Relaxed structures: CoPt2Ni3Si6

Biaxial strain was applied to CoPt2Ni3Si6 in the (001) plane. Positive strain is tensile. The atoms and the rest of the lattice relaxed, so that the only stress is the imposed one.

CoPt2Ni3Si6 (P4mm), -1% biaxial strain in the (001) plane, relaxed in PBEsol (VASP):
{"group": "P4mm", "cell": {"a": 3.196, "c": 14.385}, "sites": [["Co", "1b", 0.5, 0.5, 0.1011], ["Ni", "1a", 0, 0, 0.5638], ["Ni", "1a", 0, 0, 0.8814], ["Ni", "1b", 0.5, 0.5, 0.7835], ["Pt", "1a", 0, 0, 0.218], ["Pt", "1b", 0.5, 0.5, 0.4517], ["Si", "1a", 0, 0, 0.0449], ["Si", "1a", 0, 0, 0.3887], ["Si", "1a", 0, 0, 0.7236], ["Si", "1b", 0.5, 0.5, 0.2747], ["Si", "1b", 0.5, 0.5, 0.6234], ["Si", "1b", 0.5, 0.5, 0.9452]]}

CoPt2Ni3Si6 (P4mm), -0.5% biaxial strain in the (001) plane, relaxed in PBEsol (VASP):
{"group": "P4mm", "cell": {"a": 3.212, "c": 14.327}, "sites": [["Co", "1b", 0.5, 0.5, 0.1017], ["Ni", "1a", 0, 0, 0.5632], ["Ni", "1a", 0, 0, 0.8815], ["Ni", "1b", 0.5, 0.5, 0.7835], ["Pt", "1a", 0, 0, 0.2181], ["Pt", "1b", 0.5, 0.5, 0.4515], ["Si", "1a", 0, 0, 0.0451], ["Si", "1a", 0, 0, 0.389], ["Si", "1a", 0, 0, 0.7234], ["Si", "1b", 0.5, 0.5, 0.2745], ["Si", "1b", 0.5, 0.5, 0.6232], ["Si", "1b", 0.5, 0.5, 0.9454]]}

CoPt2Ni3Si6 (P4mm), +0.5% biaxial strain in the (001) plane, relaxed in PBEsol (VASP):
{"group": "P4mm", "cell": {"a": 3.244, "c": 14.233}, "sites": [["Co", "1b", 0.5, 0.5, 0.1026], ["Ni", "1a", 0, 0, 0.5624], ["Ni", "1a", 0, 0, 0.8815], ["Ni", "1b", 0.5, 0.5, 0.7837], ["Pt", "1a", 0, 0, 0.2183], ["Pt", "1b", 0.5, 0.5, 0.4512], ["Si", "1a", 0, 0, 0.0452], ["Si", "1a", 0, 0, 0.3895], ["Si", "1a", 0, 0, 0.7232], ["Si", "1b", 0.5, 0.5, 0.2739], ["Si", "1b", 0.5, 0.5, 0.6229], ["Si", "1b", 0.5, 0.5, 0.9458]]}

CoPt2Ni3Si6 (P4mm), +1% biaxial strain in the (001) plane, relaxed in PBEsol (VASP):
{"group": "P4mm", "cell": {"a": 3.26, "c": 14.191}, "sites": [["Co", "1b", 0.5, 0.5, 0.1029], ["Ni", "1a", 0, 0, 0.562], ["Ni", "1a", 0, 0, 0.8814], ["Ni", "1b", 0.5, 0.5, 0.7837], ["Pt", "1a", 0, 0, 0.2184], ["Pt", "1b", 0.5, 0.5, 0.451], ["Si", "1a", 0, 0, 0.0453], ["Si", "1a", 0, 0, 0.3897], ["Si", "1a", 0, 0, 0.723], ["Si", "1b", 0.5, 0.5, 0.2737], ["Si", "1b", 0.5, 0.5, 0.6228], ["Si", "1b", 0.5, 0.5, 0.9459]]}

CoPt2Ni3Si6 (P4mm), +1% biaxial strain in the (001) plane, other dimensions held, relaxed in PBEsol (VASP):
{"group": "P4mm", "cell": {"a": 3.26, "c": 14.277}, "sites": [["Co", "1b", 0.5, 0.5, 0.1025], ["Ni", "1a", 0, 0, 0.5624], ["Ni", "1a", 0, 0, 0.8816], ["Ni", "1b", 0.5, 0.5, 0.7835], ["Pt", "1a", 0, 0, 0.2186], ["Pt", "1b", 0.5, 0.5, 0.4509], ["Si", "1a", 0, 0, 0.0455], ["Si", "1a", 0, 0, 0.3897], ["Si", "1a", 0, 0, 0.7233], ["Si", "1b", 0.5, 0.5, 0.2737], ["Si", "1b", 0.5, 0.5, 0.6227], ["Si", "1b", 0.5, 0.5, 0.9457]]}
